Relaxed structures: ZnSe

Biaxial strain was applied to ZnSe in the (0001) plane. Positive strain is tensile. The atoms and the rest of the lattice relaxed, so that the only stress is the imposed one.

ZnSe (P63mc), +1.2% biaxial strain in the (0001) plane, relaxed in PBEsol (VASP):
{"group": "P6_3mc", "cell": {"a": 4.031, "c": 12.951}, "sites": [["Se", "2a", 0, 0, 0.188], ["Se", "2b", "1/3", "2/3", 0.4385], ["Zn", "2a", 0, 0, 0.4993], ["Zn", "2b", "1/3", "2/3", 0.2492]]}

ZnSe (P63mc), +2.4% biaxial strain in the (0001) plane, relaxed in PBEsol (VASP):
{"group": "P6_3mc", "cell": {"a": 4.079, "c": 12.857}, "sites": [["Se", "2a", 0, 0, 0.1887], ["Se", "2b", "1/3", "2/3", 0.4393], ["Zn", "2a", 0, 0, 0.4985], ["Zn", "2b", "1/3", "2/3", 0.2485]]}

ZnSe (P63mc), +3.6% biaxial strain in the (0001) plane, relaxed in PBEsol (VASP):
{"group": "P6_3mc", "cell": {"a": 4.127, "c": 12.765}, "sites": [["Se", "2a", 0, 0, 0.1894], ["Se", "2b", "1/3", "2/3", 0.44], ["Zn", "2a", 0, 0, 0.4978], ["Zn", "2b", "1/3", "2/3", 0.2478]]}

ZnSe (P63mc), +3.6% biaxial strain in the (0001) plane, other dimensions held, relaxed in PBEsol (VASP):
{"group": "P6_3mc", "cell": {"a": 4.127, "c": 13.047}, "sites": [["Se", "2a", 0, 0, 0.1884], ["Se", "2b", "1/3", "2/3", 0.4389], ["Zn", "2a", 0, 0, 0.4989], ["Zn", "2b", "1/3", "2/3", 0.2488]]}
